Computed properties of Pb3ZrTi2O9 (Cmm2)

The starting structure is that of PbTiO3 (P4mm), with 1/3 of the Ti replaced by Zr in one ordered arrangement.

We optimised the atoms and lattice with plane-wave PBE in Quantum ESPRESSO, keeping the symmetry. For comparison we relaxed it with the machine-learned potential MACE-MPA-0.

Computing times, on virtual CPUs of a shared server
Method | k-points | One run
PBE (Quantum ESPRESSO) | 5×5×6 | 3.4 min on 8 CPUs
MACE-MPA-0 | n/a | under 1 s on 1 CPU
One run is the wall time to compute the 15-atom cell from scratch, at fixed geometry with those k-points, plus any analysis of its bands, orbitals and charges, which differs between methods.

Spin-orbit coupling is left out of the properties listed below, though the crystal holds Pb.

data_Pb3ZrTi2O9
_symmetry_space_group_name_H-M 'Cmm2'
_symmetry_Int_Tables_number 35
_cell_length_a 5.574
_cell_length_b 16.723
_cell_length_c 4.594
_cell_angle_alpha 90
_cell_angle_beta 90
_cell_angle_gamma 90
loop_
_atom_site_label
_atom_site_fract_x
_atom_site_fract_y
_atom_site_fract_z
O1 0.2588 0.0869 0.4865
O2 0 0 0.0144
O3 0 0.3298 0.9685
O4 0.25 0.25 0.4816
Ti1 0 0.3308 0.5891
Zr1 0 0 0.5904
Pb1 0 0.1687 0.1454
Pb2 0 0.5 0.1506

Zr has 5 O at 1.95 to 2.10 Å; Ti has 5 O at 1.74 to 2.00 Å; Pb has 8 O at 2.48 to 2.97 Å.

At 0 K, MACE-MPA-0 finds no imaginary vibration in a supercell of 30 atoms.

Band gap (eV): PBE gives 2.22
Formation energy (eV/atom): PBE gives −2.377, MACE-MPA-0 gives −2.511
Volume per atom (Å³): PBE gives 14.27, MACE-MPA-0 gives 14.81
Bulk modulus (GPa): MACE-MPA-0 gives 68
Harmonic-mean hole mass (m_e): PBE gives 0.59

In PBE the gap is indirect; the valence edge is mainly O p and Pb s; the conduction edge is mainly Ti d.